Relaxed structures: LiBiTi2O6

Superlattices of LiBiTi2O6 and LiBiSn2O6 were built with (0001) interfaces. Each has n planes of Ti and then n of Sn, and n was varied. Indices refer to the conventional cell of the ordered crystal (R3). Each stands free: its atoms and lattice relaxed, so the two kinds of layer share one in-plane lattice. The two pure crystals are given unstrained, in the same structure.

LiBiTi2O6 (R3), unstable to distortion according to a learned potential, relaxed in r2SCAN:
{"group": "R3", "cell": {"a": 5.383, "c": 13.684}, "sites": [["Bi", "3a", 0, 0, 0.2169], ["Li", "3a", 0, 0, 0.6967], ["O", "9b", 0.008, 0.5689, 0.2567], ["O", "9b", 0.0107, 0.4214, 0.7588], ["Ti", "3a", 0, 0, 0.4868], ["Ti", "3a", 0, 0, 0.9873]]}

LiBiTiSnO6 (R3), 1 + 1 superlattice, relaxed in PBEsol:
{"group": "R3", "cell": {"a": 5.458, "c": 13.842}, "sites": [["Bi", "3a", 0, 0, 0.7789], ["Li", "3a", 0, 0, 0.3074], ["O", "9b", 0.0777, 0.3389, 0.5752], ["O", "9b", 0.0952, 0.7367, 0.0788], ["Sn", "3a", 0, 0, 0.0064], ["Ti", "3a", 0, 0, 0.5112]]}

LiBiTiSnO6 (R3), 2 + 2 superlattice, relaxed in r2SCAN:
{"group": "R3", "cell": {"a": 5.471, "c": 27.671}, "sites": [["Bi", "3a", 0, 0, 0.3946], ["Bi", "3a", 0, 0, 0.8881], ["Li", "3a", 0, 0, 0.1494], ["Li", "3a", 0, 0, 0.6521], ["O", "9b", 0.0063, 0.4315, 0.8731], ["O", "9b", 0.01, 0.5901, 0.6188], ["O", "9b", 0.0199, 0.4274, 0.3718], ["O", "9b", 0.0246, 0.6158, 0.1238], ["Sn", "3a", 0, 0, 0.0021], ["Sn", "3a", 0, 0, 0.7558], ["Ti", "3a", 0, 0, 0.2542], ["Ti", "3a", 0, 0, 0.507]]}

LiBiTiSnO6 (R3), 2 + 2 superlattice, relaxed in PBEsol:
{"group": "R3", "cell": {"a": 5.459, "c": 27.635}, "sites": [["Bi", "3a", 0, 0, 0.1122], ["Bi", "3a", 0, 0, 0.6055], ["Li", "3a", 0, 0, 0.3486], ["Li", "3a", 0, 0, 0.8509], ["O", "9b", 0.0717, 0.7133, 0.209], ["O", "9b", 0.0826, 0.7403, 0.7146], ["O", "9b", 0.0917, 0.3551, 0.9618], ["O", "9b", 0.0977, 0.3398, 0.4601], ["Sn", "3a", 0, 0, 0.2436], ["Sn", "3a", 0, 0, 0.9982], ["Ti", "3a", 0, 0, 0.4929], ["Ti", "3a", 0, 0, 0.7459]]}

LiBiSn2O6 (R3), relaxed in r2SCAN:
{"group": "R3", "cell": {"a": 5.572, "c": 14.015}, "sites": [["Bi", "3a", 0, 0, 0.7836], ["Li", "3a", 0, 0, 0.3009], ["O", "9b", 0.0755, 0.3587, 0.5757], ["O", "9b", 0.0889, 0.7368, 0.0789], ["Sn", "3a", 0, 0, 0.0081], ["Sn", "3a", 0, 0, 0.5093]]}
